Crystal record: MgCu2Ga (I-4m2)

MgCu2Ga was derived from In3Ga (I4/mmm) by replacing 33.3% of the In by Mg in an ordered pattern, then replacing In by Cu.

VASP relaxed the cell in r2SCAN, with PBE PAW potentials (Mg, Cu, Ga_d), a 500 eV cutoff, Gaussian smearing of 0.1 eV. A copy was also relaxed with the machine-learned potential MACE-MPA-0.

Computing times, on virtual CPUs of a shared Intel Xeon server
Method | k-points | One run
r2SCAN (VASP) | 10×10×10 | not given
r2SCAN (GPAW) | 10×10×10 | 2.5 min on 4 CPUs
SCAN (VASP) | 10×10×10 | not given
MACE-MPA-0 | n/a | under 1 s on 1 CPU
One run is the wall time to compute the 4-atom cell from scratch, at fixed geometry with those k-points, plus any analysis of its bands, orbitals and charges, which differs between methods.

The Fermi velocity is from interpolated bands, which at times puts it 10 to 20% too low. The density of states is a broadened average over interpolated bands, and can be 20% or more from the value at the Fermi level itself.

The crystal is tetragonal, I-4m2 (No. 119), with a = 3.774 Å, c = 7.836 Å. Its sites are Ga 2a (0, 0, 0); Cu 2c (0, 1/2, 1/4), 2b (0, 0, 1/2); Mg 2d (1/2, 0, 1/4).

Property | r2SCAN | MACE-MPA-0
Formation energy (eV/atom) | −0.080 | −0.111
Volume per atom (Å³) | 13.95 | 14.42
Bulk modulus (GPa) | n/a | 83
Density of states at E_F (states/eV per atom) | 0.29 | n/a
Mean Fermi velocity (10⁵ m/s) | 9.1 | n/a

It has no band gap in r2SCAN.

At 0 K, MACE-MPA-0 finds no imaginary vibration in a supercell of 64 atoms.